Relaxed structures: CdZnO2

In CdZnO2, every Zn atom was replaced by Co, Cu or Sn. Each began in the structure of CdZnO2, and the atoms and the lattice relaxed within its symmetry.

CdCoO2 (P4/mmm), spin-polarized, not the ground state, unstable to distortion according to a learned potential, relaxed in PBE (VASP):
{"group": "P4/mmm", "cell": {"a": 3.187, "c": 4.688}, "sites": [["Cd", "1a", 0, 0, 0], ["Co", "1d", 0.5, 0.5, 0.5], ["O", "1b", 0, 0, 0.5], ["O", "1c", 0.5, 0.5, 0]]}

CdCuO2 (P4/mmm), unstable to distortion according to a learned potential, relaxed in PBE (VASP):
{"group": "P4/mmm", "cell": {"a": 3.233, "c": 4.556}, "sites": [["Cd", "1a", 0, 0, 0], ["Cu", "1d", 0.5, 0.5, 0.5], ["O", "1b", 0, 0, 0.5], ["O", "1c", 0.5, 0.5, 0]]}

CdSnO2 (P4/mmm), unstable to distortion according to a learned potential, relaxed in PBE (VASP):
{"group": "P4/mmm", "cell": {"a": 3.511, "c": 4.924}, "sites": [["Cd", "1a", 0, 0, 0], ["O", "1b", 0, 0, 0.5], ["O", "1c", 0.5, 0.5, 0], ["Sn", "1d", 0.5, 0.5, 0.5]]}

CdSnO2 (P4/mmm), held on the lattice of CdZnO2, relaxed in PBE (VASP):
{"group": "P4/mmm", "cell": {"a": 3.255, "c": 4.586}, "sites": [["Cd", "1a", 0, 0, 0], ["O", "1b", 0, 0, 0.5], ["O", "1c", 0.5, 0.5, 0], ["Sn", "1d", 0.5, 0.5, 0.5]]}
